Relaxed structures: Co

In pure Co, a fraction x of the Co atoms was replaced by Pt. Every composition used one cell of 8 atoms, and the atoms and the lattice relaxed.

Co (Fm-3m), spin-polarized, relaxed in r2SCAN (VASP):
{"group": "Fm-3m", "cell": {"a": 3.511}, "sites": [["Co", "4a", 0, 0, 0]]}

Co (Fm-3m), spin-polarized, relaxed in OFR2 (VASP):
{"group": "Fm-3m", "cell": {"a": 3.463}, "sites": [["Co", "4a", 0, 0, 0]]}

Co7Pt (Fm-3m), spin-polarized, relaxed in OFR2 (VASP):
{"group": "Fm-3m", "cell": {"a": 7.085}, "sites": [["Co", "4b", 0, 0, 0.5], ["Co", "24d", 0, 0.25, 0.25], ["Pt", "4a", 0, 0, 0]]}

CoPt (P4/mmm), spin-polarized, relaxed in r2SCAN (VASP):
{"group": "P4/mmm", "cell": {"a": 2.677, "c": 3.729}, "sites": [["Co", "1a", 0, 0, 0], ["Pt", "1d", 0.5, 0.5, 0.5]]}

CoPt (P4/mmm), spin-polarized, relaxed in OFR2 (VASP):
{"group": "P4/mmm", "cell": {"a": 2.656, "c": 3.692}, "sites": [["Co", "1a", 0, 0, 0], ["Pt", "1d", 0.5, 0.5, 0.5]]}

CoPt7 (Fm-3m), spin-polarized, relaxed in OFR2 (VASP):
{"group": "Fm-3m", "cell": {"a": 7.784}, "sites": [["Co", "4b", 0, 0, 0.5], ["Pt", "4a", 0, 0, 0], ["Pt", "24d", 0, 0.25, 0.25]]}

Pt (Fm-3m), relaxed in r2SCAN (VASP):
{"group": "Fm-3m", "cell": {"a": 3.944}, "sites": [["Pt", "4a", 0, 0, 0]]}

Pt (Fm-3m), relaxed in OFR2 (VASP):
{"group": "Fm-3m", "cell": {"a": 3.925}, "sites": [["Pt", "4a", 0, 0, 0]]}
